Hexagonal CsCuS from first principles

This crystal was derived from NaCuS (P63/mmc) by replacing Na by Cs.

How was it computed?
r2SCAN: meta-GGA DFT (VASP), gave the structure
HSE06: hybrid DFT (VASP), at the r2SCAN geometry
PBEsol: plane-wave DFT (Quantum ESPRESSO), relaxed for itself

Computing times, on virtual CPUs of a shared AMD EPYC server
Method | k-points | One run
r2SCAN (VASP) | 6×6×3 | not given
PBEsol (Quantum ESPRESSO) | 6×6×3 | 2.5 min on 1 CPU
rSCAN (Quantum ESPRESSO) | 6×6×3 | 7.8 min on 2 CPUs
TASK (GPAW) | 6×6×3 | not given
r2SCANh (VASP) | 4×4×2 | not given
HSE06 (VASP) | 4×4×2 | not given
One run is the wall time to compute the 6-atom cell from scratch, at fixed geometry with those k-points, plus any analysis of its bands, orbitals and charges, which differs between methods.

The cell's proportions changed by 29% as it relaxed. The formation energy's elemental references include the S8 molecule. For the thermal conductivity, force constants were fitted to randomly displaced supercells, with k-meshes of their own, for the phonons' Boltzmann equation with three-phonon, four-phonon and isotope scattering. The crystal is perfect, ordered and at its 0 K volume, and conduction and scattering by electrons are left out. With r2SCAN or PBEsol, half of about 90 measured crystals came within a fifth and nine in ten within a factor of 2, not counting the softest and most anharmonic, for which no value is given. Where no program gave Born charges under r2SCAN, PBEsol's were used, which in eleven tests changed a value by up to 4%.

Where are the atoms?
Hexagonal, P63/mmc (No. 194), with a = 4.015 Å, c = 10.929 Å
Cs 2a (0, 0, 0)
S 2d (2/3, 1/3, 1/4)
Cu 2c (1/3, 2/3, 1/4)

What is known of its stability?
At 0 K, r2SCAN finds no imaginary vibration at the zone centre.

What does the calculation predict?
Band gap (eV): r2SCAN gives 0.58, HSE06 gives 1.38, PBEsol gives 0.26
Formation energy (eV/atom): r2SCAN gives −0.795, PBEsol gives −0.695
Volume per atom (Å³): r2SCAN gives 25.43, PBEsol gives 24.15
Mean lattice thermal conductivity at 300 K (W/(m K)): r2SCAN gives 2.39, PBEsol gives 2.59

In r2SCAN the gap is indirect; the valence edge is mainly Cu d and S p; the conduction edge is mainly Cs d and Cu p.